Relaxed structures: TiSiC2

In TiSiC2, one C atom in 16 (next to 1 Si and 3 Ti) was replaced by N or P. All runs used one cell of 32 atoms, in which the atoms and the lattice relaxed.

N substituting for C (next to 1 Si and 3 Ti) in TiSiC2 (P63mc), 1 in 16, relaxed in PBEsol (VASP):
{"group": "P3m1", "cell": {"a": 6.427, "c": 10.281}, "sites": [["C", "1b", "1/3", "2/3", 0.2573], ["C", "1c", "2/3", "1/3", 0.4857], ["C", "1c", "2/3", "1/3", 0.9884], ["C", "3d", 0.0002, 0.5001, 0.7538], ["C", "3d", 0.1661, 0.3321, 0.4912], ["C", "3d", 0.1661, 0.3322, 0.9857], ["C", "3d", 0.3316, 0.1658, 0.2555], ["N", "1a", 0, 0, 0.7615], ["Si", "1a", 0, 0, 0.9395], ["Si", "1b", "1/3", "2/3", 0.4409], ["Si", "3d", 0.3324, 0.1662, 0.4386], ["Si", "3d", 0.5006, 0.0012, 0.937], ["Ti", "1c", "2/3", "1/3", 0.1947], ["Ti", "1c", "2/3", "1/3", 0.689], ["Ti", "3d", 0.165, 0.3299, 0.6961], ["Ti", "3d", 0.1669, 0.3337, 0.1924]]}

P substituting for C (next to 1 Si and 3 Ti) in TiSiC2 (P63mc), 1 in 16, spin-polarized, relaxed in PBEsol (VASP):
{"group": "P3m1", "cell": {"a": 6.466, "c": 10.558}, "sites": [["C", "1b", "1/3", "2/3", 0.2554], ["C", "1c", "2/3", "1/3", 0.4939], ["C", "1c", "2/3", "1/3", 0.9833], ["C", "3d", 0.0057, 0.5028, 0.7599], ["C", "3d", 0.1664, 0.3329, 0.4774], ["C", "3d", 0.1693, 0.3387, 0.0002], ["C", "3d", 0.3412, 0.1706, 0.2554], ["P", "1a", 0, 0, 0.7628], ["Si", "1a", 0, 0, 0.9727], ["Si", "1b", "1/3", "2/3", 0.4327], ["Si", "3d", 0.0039, 0.5019, 0.9404], ["Si", "3d", 0.3369, 0.1685, 0.4334], ["Ti", "1c", "2/3", "1/3", 0.185], ["Ti", "1c", "2/3", "1/3", 0.6987], ["Ti", "3d", 0.1675, 0.335, 0.2001], ["Ti", "3d", 0.1847, 0.3694, 0.6744]]}
